Relaxed structures: InAlSb2

In InAlSb2, a fraction x of the Sb atoms was replaced by P. Every composition used one cell of 12 atoms with 6 of these sites, and the atoms and the lattice relaxed.

InAlSb2 (Cm), relaxed in LDA (VASP):
{"group": "Cm", "cell": {"a": 7.706, "b": 4.449, "c": 7.705, "beta": 109.45}, "sites": [["Al", "2a", 0.0006, 0, 0.0015], ["In", "2a", 0.4993, 0, 0.498], ["Sb", "2a", 0.3711, 0, 0.1133], ["Sb", "2a", 0.379, 0.5, 0.6372]]}

In3Al3Sb5P (Cm), relaxed in LDA (VASP):
{"group": "Cm", "cell": {"a": 7.576, "b": 13.133, "c": 7.548, "beta": 109.43}, "sites": [["Al", "2a", 0.4918, 0.5, 0.973], ["Al", "4b", 0.0009, 0.3326, 0.0047], ["In", "2a", 0.0218, 0.5, 0.5082], ["In", "4b", 0.4924, 0.3462, 0.5048], ["P", "2a", 0.3785, 0.5, 0.6381], ["Sb", "2a", 0.3693, 0, 0.1142], ["Sb", "4b", 0.372, 0.3373, 0.1131], ["Sb", "4b", 0.379, 0.1686, 0.6357]]}

InAlSbP (Cm), relaxed in LDA (VASP):
{"group": "Cm", "cell": {"a": 7.296, "b": 12.672, "c": 7.257, "beta": 109.18}, "sites": [["Al", "2a", 0.4725, 0.5, 0.985], ["Al", "4b", 0.0158, 0.3479, 0.016], ["In", "2a", 0.0228, 0.5, 0.5131], ["In", "4b", 0.4854, 0.319, 0.4843], ["P", "2a", 0.1286, 0.5, 0.8891], ["P", "4b", 0.1211, 0.3392, 0.3609], ["Sb", "2a", 0.1221, 0, 0.3645], ["Sb", "4b", 0.1296, 0.1714, 0.888]]}

InAlP2 (Cm), relaxed in LDA (VASP):
{"group": "Cm", "cell": {"a": 6.902, "b": 3.985, "c": 6.905, "beta": 109.45}, "sites": [["Al", "2a", 0.4995, 0.5, 0.9988], ["In", "2a", 0.0008, 0.5, 0.5022], ["P", "2a", 0.1196, 0, 0.3586], ["P", "2a", 0.1301, 0.5, 0.8904]]}
